Relaxed structures: SrAl2Si2

In SrAl2Si2, every Al atom was replaced by Ge or Cd. Each began in the structure of SrAl2Si2, and the atoms and the lattice relaxed within its symmetry.

SrAl2Si2 (P-3m1), relaxed in rSCAN (VASP):
{"group": "P-3m1", "cell": {"a": 4.183, "c": 7.431}, "sites": [["Al", "2d", "1/3", "2/3", 0.6245], ["Si", "2d", "1/3", "2/3", 0.2778], ["Sr", "1a", 0, 0, 0]]}

SrAl2Si2 (P-3m1), relaxed in PW91 (SIESTA):
{"group": "P-3m1", "cell": {"a": 4.228, "c": 7.398}, "sites": [["Al", "2d", "1/3", "2/3", 0.6269], ["Si", "2d", "1/3", "2/3", 0.2742], ["Sr", "1a", 0, 0, 0]]}

SrGe2Si2 (P-3m1), relaxed in rSCAN (VASP):
{"group": "P-3m1", "cell": {"a": 4.393, "c": 6.872}, "sites": [["Ge", "2d", "1/3", "2/3", 0.6458], ["Si", "2d", "1/3", "2/3", 0.2889], ["Sr", "1a", 0, 0, 0]]}

SrGe2Si2 (P-3m1), relaxed in PW91 (SIESTA):
{"group": "P-3m1", "cell": {"a": 4.448, "c": 6.912}, "sites": [["Ge", "2d", "1/3", "2/3", 0.6453], ["Si", "2d", "1/3", "2/3", 0.2835], ["Sr", "1a", 0, 0, 0]]}

SrCd2Si2 (P-3m1), relaxed in r2SCAN (VASP):
{"group": "P-3m1", "cell": {"a": 4.505, "c": 7.231}, "sites": [["Cd", "2d", "1/3", "2/3", 0.6522], ["Si", "2d", "1/3", "2/3", 0.2725], ["Sr", "1a", 0, 0, 0]]}

SrCd2Si2 (P-3m1), relaxed in PW91 (SIESTA):
{"group": "P-3m1", "cell": {"a": 4.532, "c": 7.245}, "sites": [["Cd", "2d", "1/3", "2/3", 0.6483], ["Si", "2d", "1/3", "2/3", 0.2658], ["Sr", "1a", 0, 0, 0]]}

SrCd2Si2 (P-3m1), held on the lattice of SrAl2Si2, relaxed in r2SCAN (VASP):
{"group": "P-3m1", "cell": {"a": 4.188, "c": 7.444}, "sites": [["Cd", "2d", "1/3", "2/3", 0.6212], ["Si", "2d", "1/3", "2/3", 0.2584], ["Sr", "1a", 0, 0, 0]]}

SrCd2Si2 (P-3m1), held on the lattice of SrAl2Si2, relaxed in PW91 (SIESTA):
{"group": "P-3m1", "cell": {"a": 4.228, "c": 7.398}, "sites": [["Cd", "2d", "1/3", "2/3", 0.6246], ["Si", "2d", "1/3", "2/3", 0.2542], ["Sr", "1a", 0, 0, 0]]}
